Crystal record: Li2NaSi (I4/mmm)

Li2NaSi was derived from Li2BaSi (Pmmn) by replacing Ba by Na.

How was it computed?
We optimised the atoms and lattice with plane-wave PBE in VASP, keeping the symmetry. For comparison we relaxed it with the machine-learned potential PET-MAD-S 1.6.

Computing times, on virtual CPUs of a shared server
Method | k-points | One run
PBE (VASP) | 9×6×6 | not given
r2SCAN (GPAW) | 9×6×6 | 3.2 min on 2 CPUs
PET-MAD-S 1.6 | n/a | under 1 s on 1 CPU
One run is the wall time to compute the 8-atom cell from scratch, at fixed geometry with those k-points, plus any analysis of its bands, orbitals and charges, which differs between methods.

An atom moved by 0.8 Å as the cell relaxed, so its bonds may not be those that it was built with. The cell's proportions changed by 37% as it relaxed. The relaxed crystal lies within 0.1 Å of the higher symmetry Fm-3m. In a test of crystals so near a higher symmetry, about one in twenty had stopped over 1 meV per atom short of its minimum. The density of states is a broadened average over interpolated bands, and can be 20% or more from the value at the Fermi level itself.

Where are the atoms?
data_Li2NaSi
_symmetry_space_group_name_H-M 'I4/mmm'
_symmetry_Int_Tables_number 139
_cell_length_a 4.617
_cell_length_b 4.617
_cell_length_c 6.5
_cell_angle_alpha 90
_cell_angle_beta 90
_cell_angle_gamma 90
loop_
_atom_site_label
_atom_site_fract_x
_atom_site_fract_y
_atom_site_fract_z
Li1 0 0.5 0.25
Si1 0 0 0.5
Na1 0 0 0

What does the calculation predict?
Formation energy (eV/atom): PBE gives −0.075, PET-MAD-S 1.6 gives −0.116
Volume per atom (Å³): PBE gives 17.32, PET-MAD-S 1.6 gives 17.11
Bulk modulus (GPa): PET-MAD-S 1.6 gives 31
Density of states within 0.4 eV of E_F (states/eV per atom): PBE gives 0.45

It has no band gap in PBE, and the states at the Fermi level are mainly Si p.

What is known of its stability?
At 0 K, PET-MAD-S 1.6 finds no imaginary vibration in a supercell of 64 atoms.